Mg2Cd2TeS3 (Cm)

This crystal was built from MgCdS2 (Cm) by replacing 25% of the S by Te in an ordered pattern.

How was it computed?
The geometry is from r2SCAN (500 eV cutoff) under symmetry constraints. Values from the hybrid HSE06 and PBEsol follow a separate relaxation.

Computing times, on virtual CPUs of a shared AMD EPYC server
Method | k-points | One run
r2SCAN | 6×6×4 | 98 s on 1 CPU
PBEsol | 6×6×4 | 60 s on 1 CPU
r2SCAN+D3(BJ) | 6×6×4 | 60 s on 1 CPU
r2SCAN0 | 4×4×2 | 86 s on 2 CPUs
HSE06 | 4×4×2 | 1.8 min on 1 CPU
One run is the wall time to compute the 8-atom cell from scratch, at fixed geometry with those k-points, plus any analysis of its bands, orbitals and charges, which differs between methods. Semilocal runs correct the energies, forces and stresses of r2SCAN0 and HSE06 for a coarse k-mesh, and a single run's time leaves them out.

Spin-orbit coupling is left out of the properties listed below, though the crystal holds Te. The formation energy's elemental references include the S8 molecule. The HSE06 k-mesh is coarse, which can put its gap about 0.05 eV off.

Where are the atoms?
The crystal is monoclinic, Cm (No. 8), with a = 14.012 Å, b = 4.222 Å, c = 7.240 Å, β = 100.8°. Its sites are Mg 2a (0.9968, 0, 0.026), 2a (0.2731, 0, 0.758); Te 2a (0.0718, 0, 0.702); S 2a (0.3071, 0, 0.433), 2a (0.5583, 0, 0.176), 2a (0.8194, 0, 0.939); Cd 2a (0.4920, 0, 0.479), 2a (0.7450, 0, 0.243).

What does the calculation predict?
Property | r2SCAN | HSE06 | PBEsol
Band gap (eV) | 1.46 | 1.84 | 0.96
Formation energy (eV/atom) | −1.103 | −1.055 | −0.895
Volume per atom (Å³) | 26.30 | 26.34 | 25.80
Mean static permittivity | 8.2 | n/a | n/a
Bulk modulus (GPa) | n/a | 52 | 52
Harmonic-mean electron mass (m_e) | 0.215 | 0.211 | 0.174

In r2SCAN the gap is nearly direct; the valence edge is mainly Te p; the conduction edge is mainly Cd s, Mg s and S s. r2SCAN0 typically makes a semiconductor's gap 0.7 eV too wide. The hybrid r2SCAN0 in a DFT program disagrees on the band gap, giving 2.81 eV.

What is known of its stability?
At 0 K, r2SCAN finds no imaginary vibration at the zone centre. Its r2SCAN energy of mixing from MgCdS2 and MgCdTe2 in the Cm structure is +34 meV/atom.